Computed properties of Hf2Zr2As (P-3m1)

Hf2Zr2As was derived from Hf2Zr2N (P-3m1) by replacing N by As.

Method
The geometry is from r2SCAN (our DFT code, 500 eV cutoff) under symmetry constraints. Values from the hybrid HSE06 (our DFT code), PBEsol (our DFT code) and the machine-learned potential SevenNet-l3i5 follow a separate relaxation.

Computing times, on virtual CPUs of a shared AMD EPYC server
Method | k-points | One run
r2SCAN (our DFT code) | 13×13×4 | 43 s on 1 CPU
r2SCAN (VASP) | 13×13×4 | not given
PBEsol (our DFT code) | 13×13×4 | 47 s on 1 CPU
r2SCAN+rVV10 (our DFT code) | 13×13×4 | 34 s on 1 CPU
rMS-RPBEl (VASP) | 13×13×4 | not given
HSE06 (our DFT code) | 11×11×3 | 27 s on 6 CPUs
HSEsol (our DFT code) | 11×11×3 | 28 s on 6 CPUs
SevenNet-l3i5 | n/a | under 1 s on 1 CPU
One run is the wall time to compute the 5-atom cell from scratch, at fixed geometry with those k-points, plus any analysis of its bands, orbitals and charges, which differs between methods.

HSE06 tends to make a metal's bands too wide and its moments too large, so a GGA is often nearer to measurement. The density of states is a broadened average over interpolated bands, and can be 20% or more from the value at the Fermi level itself.

Structure
{"space_group": "P-3m1 (No. 164)", "abc_angstrom": [3.424, 3.424, 10.959], "angles": [90, 90, 120], "sites": [["As", "1a", 0, 0, 0], ["Zr", "2d", 0.6667, 0.3333, 0.3829], ["Hf", "2d", 0.3333, 0.6667, 0.1628]]}

Properties
Property | r2SCAN | HSE06 | PBEsol | SevenNet-l3i5
Formation energy (eV/atom) | −0.339 | −0.350 | −0.294 | −0.271
Volume per atom (Å³) | 22.25 | 22.27 | 21.43 | 22.93
Bulk modulus (GPa) | n/a | 103 | 106 | 107
Density of states at E_F (states/eV per atom) | 0.78 | 0.54 | 0.84 | n/a
Shear modulus (GPa) | n/a | 45 | 35 | 30
Debye temperature from elasticity (K) | n/a | 262 | 232 | 217
Highest phonon at Γ (cm⁻¹) | 249 | 254 | 254 | 227

It has no band gap in r2SCAN, and the states at the Fermi level are mainly Zr d and Hf d. It has none in HSE06 or HSEsol either.

Stability
At 0 K, r2SCAN finds no imaginary vibration at the zone centre.